Computed properties of CsRbO2 (C2221)

This crystal was built from CsO (Cmce) by replacing 50% of the Cs by Rb in an ordered pattern.

Method
Our DFT code relaxed the cell in r2SCAN, with our DFT code's soft PAW datasets, plane waves to 500 eV, Gaussian smearing of 0.02 eV. That geometry also served for the hybrid HSE06 (VASP). A copy was also relaxed with PBEsol (our DFT code) and the machine-learned potential MACE-MPA-0.

Computing times, on virtual CPUs of a shared AMD EPYC server
Method | k-points | One run
r2SCAN (our DFT code) | 5×5×4 | 65 s on 1 CPU
PBEsol (our DFT code) | 5×5×4 | 40 s on 1 CPU
r2SCAN+D3(BJ)-ATM (our DFT code) | 5×5×4 | 37 s on 1 CPU
HSE06 (VASP) | 3×3×2 | not given
DD-RSH-CAM (VASP) | 3×3×2 | not given
MACE-MPA-0 | n/a | under 1 s on 1 CPU
One run is the wall time to compute the 8-atom cell from scratch, at fixed geometry with those k-points, plus any analysis of its bands, orbitals and charges, which differs between methods. One run of DD-RSH-CAM (VASP) leaves out the run for its permittivity.

Structure
{"space_group": "C2221 (No. 20)", "abc_angstrom": [7.327, 7.525, 7.026], "angles": [90, 90, 90], "sites": [["O", "8c", 0.2321, 0.0801, 0.0633], ["Cs", "4b", 0, 0.3435, 0.25], ["Rb", "4b", 0, 0.1614, 0.75]]}

Cs has 6 O at 2.92 to 3.00 Å; Rb has 6 O at 2.81 to 3.06 Å.

Properties
Property | r2SCAN | HSE06 | PBEsol | MACE-MPA-0
Band gap (eV) | 2.38 | 3.44 | 1.99 | n/a
Formation energy (eV/atom) | −1.124 | n/a | −1.071 | −1.108
Volume per atom (Å³) | 24.21 | n/a | 23.43 | 26.28
Mean static permittivity | 7.4 | n/a | 8.1 | n/a
Bulk modulus (GPa) | n/a | n/a | 30 | 21
Harmonic-mean electron mass (m_e) | 1.128 | n/a | 1.047 | n/a

In r2SCAN the gap is nearly direct; the valence edge is mainly O p. The hybrid DD-RSH-CAM in the program VASP disagrees on the band gap, giving 5.63 eV.

Stability
At 0 K, r2SCAN finds no imaginary vibration at the zone centre. Its r2SCAN energy of mixing from CsO and RbO in the Cmce structure is +6 meV/atom.